Tetragonal RuAuSn4 from first principles

RuAuSn4 was modelled from PtAuSn4 (P4/mmm) by replacing Pt by Ru.

How was it computed?
Structure relaxed by r2SCAN in our DFT code. Relaxed separately: the hybrid HSE06 (our DFT code).

Computing times, on virtual CPUs of a shared AMD EPYC server
Method | k-points | One run
r2SCAN (our DFT code) | 8×8×6 | 55 s on 1 CPU
r2SCAN+SOC (our DFT code) | 8×8×6 | 61 s on 2 CPUs
HSE06 (our DFT code) | 7×7×5 | 60 s on 4 CPUs
One run is the wall time to compute the 6-atom cell from scratch, at fixed geometry with those k-points, plus any analysis of its bands, orbitals and charges, which differs between methods.

The plasma energy is the unscreened one, from the bands' slopes on the Fermi surface, which was sampled on a fine grid of its own, and not on the k-mesh. It is not the plasmon's energy, which is shifted by transitions between bands. Among metals that have been measured, Drude fits to optical data mostly come within 10% of such values for simple and noble metals. They are up to about 40% lower for transition metals and their compounds, and lower still for strongly correlated ones. The mean over directions is a root mean square. Spin-orbit coupling can matter with Au: in tests on metals with 5d elements, it lowered the plasma energy by 5% typically and 17% at most. The product ρλ of resistivity and mean free path follows from the Fermi surface alone, which was sampled on a fine grid of its own, and not on the k-mesh. It assumes one mean free path λ for all electrons, and gives neither ρ nor λ by itself. The smaller it is, the less resistivity a thin film's or wire's surfaces add. As a guide to real films it is rough: among metals that have been measured, fits to resistivity against thickness match it for some, and are larger for most, at times tenfold. The mean over directions is a harmonic one. Spin-orbit coupling can matter with Au: in tests on W and Pt, it raised ρλ by 10 to 25%. HSE06 tends to make a metal's bands too wide and its moments too large, so a GGA is often nearer to measurement.

Where are the atoms?
The crystal is tetragonal (P4/mmm). Its primitive cell in extended XYZ format, in Å:
6
Lattice="4.5744 0 0 0 4.5744 0 0 0 6.5367" pbc="T T T"
Sn 0 2.287 1.538
Sn 0 2.287 4.999
Sn 2.287 0 1.538
Sn 2.287 0 4.999
Ru 0 0 0
Au 2.287 2.287 3.268

What does the calculation predict?
Formation energy (eV/atom): r2SCAN gives −0.096, HSE06 gives −0.149
Volume per atom (Å³): r2SCAN gives 22.80, HSE06 gives 22.61
Drude plasma energy (mean over directions), in eV: r2SCAN gives 4.49
Resistivity times mean free path, ρλ (mean over directions), in 10⁻¹⁶ Ω m²: r2SCAN gives 19.0

It has no band gap in r2SCAN, and the states at the Fermi level are mainly Sn p and Ru d. It has none in HSE06 either. rVV10 in the program VASP disagrees on the volume per atom, giving 24.44 Å³. GAM in the program VASP disagrees on the volume per atom, giving 24.41 Å³.

What is known of its stability?
At 0 K, PBEsol in the program VASP finds no imaginary vibration at the zone centre, though the machine-learned potential PET-OMat-S finds a vibration that is very soft or unstable.